Relaxed structures: CoPdAs

Films of CoPdAs with (010) faces were cut to different thicknesses. Each has the bulk's composition, and bare surfaces. Indices refer to the conventional cell of the ordered crystal (Pnma). The in-plane lattice was held at the bulk's, and all atoms relaxed.

The (010) surface of CoPdAs (Pnma), 3.7 Å film, relaxed in PBE (Quantum ESPRESSO):
12
Lattice="6.922 0 0 0 6.5173 0 0 0 14.8408" pbc="T T F"
As 4.279 1.815 6.387
As 6.104 5.073 6.387
Pd 2.311 0.254 6.67
Co 6.398 0.872 6.667
Pd 1.15 3.512 6.67
Co 3.985 4.131 6.667
Co 2.937 2.386 8.174
Pd 5.772 3.005 8.171
Co 0.524 5.645 8.174
Pd 4.611 6.264 8.171
As 0.818 1.444 8.454
As 2.643 4.703 8.454

The (010) surface of CoPdAs (Pnma), 5.5 Å film, relaxed in PBE (Quantum ESPRESSO):
18
Lattice="6.922 0 0 0 6.5173 0 0 0 16.6817" pbc="T T F"
As 4.311 1.85 6.369
As 6.072 5.109 6.369
Pd 2.383 0.237 6.672
Co 6.366 0.862 6.674
Pd 1.078 3.495 6.672
Co 4.017 4.121 6.674
As 0.891 1.471 8.341
Co 3.071 2.328 8.341
Pd 5.715 2.993 8.341
As 2.57 4.729 8.341
Co 0.39 5.587 8.341
Pd 4.668 6.252 8.341
Pd 2.383 0.237 10.01
Co 6.366 0.862 10.008
Pd 1.078 3.495 10.01
Co 4.017 4.121 10.008
As 4.311 1.85 10.313
As 6.072 5.109 10.313

The (010) surface of CoPdAs (Pnma), 7.4 Å film, relaxed in PBE (Quantum ESPRESSO):
24
Lattice="6.922 0 0 0 6.5173 0 0 0 18.5225" pbc="T T F"
As 4.299 1.877 6.386
As 6.084 5.135 6.386
Co 6.339 0.877 6.642
Co 4.044 4.135 6.642
Pd 2.389 0.26 6.663
Pd 1.072 3.518 6.663
As 0.869 1.472 8.308
Co 3.028 2.364 8.339
As 2.593 4.73 8.308
Co 0.433 5.623 8.339
Pd 5.748 3.032 8.369
Pd 4.635 6.291 8.369
Pd 2.287 0.226 10.154
Co 6.489 0.894 10.184
As 4.33 1.787 10.214
Pd 1.174 3.485 10.154
Co 3.894 4.153 10.184
As 6.054 5.046 10.214
Co 2.878 2.382 11.88
Pd 5.85 2.999 11.859
Co 0.583 5.641 11.88
Pd 4.533 6.258 11.859
As 0.838 1.382 12.136
As 2.623 4.641 12.136
